Trigonal TaCSi from first principles

This crystal was derived from TaGeSi (P3212) by replacing Ge by C.

r2SCAN: meta-GGA DFT (VASP), gave the structure
PET-OMat-S: machine-learned potential, relaxed for itself

Computing times, on virtual CPUs of a shared server
Method | k-points | One run
r2SCAN (VASP) | 7×7×5 | not given
r2SCAN (GPAW) | 7×7×5 | 1.8 min on 8 CPUs
PET-OMat-S | n/a | under 1 s on 1 CPU
One run is the wall time to compute the 9-atom cell from scratch, at fixed geometry with those k-points, plus any analysis of its bands, orbitals and charges, which differs between methods.

A machine-learned potential finds that this structure, once disturbed, distorts and gains at least 292 meV per atom. The density of states is a broadened average over interpolated bands, and can be 20% or more from the value at the Fermi level itself. The formation energy's elemental references include diamond-cubic C.

data_TaCSi
_symmetry_space_group_name_H-M 'P3212'
_symmetry_Int_Tables_number 153
_cell_length_a 4.596
_cell_length_b 4.596
_cell_length_c 5.887
_cell_angle_alpha 90
_cell_angle_beta 90
_cell_angle_gamma 120
loop_
_atom_site_label
_atom_site_fract_x
_atom_site_fract_y
_atom_site_fract_z
Si1 0.0519 0.526 0.5
C1 0.1799 0.8201 0.1667
Ta1 0.3267 0.1634 0.5

Property | r2SCAN | PET-OMat-S
Formation energy (eV/atom) | 0.440 | 0.446
Volume per atom (Å³) | 11.96 | 12.30
Density of states at E_F (states/eV per atom) | 0.32 | n/a

It has no band gap in r2SCAN, and the states at the Fermi level are mainly Ta d.

At 0 K, PET-OMat-S finds it unstable against strain. In r2SCAN it is unstable against its elements.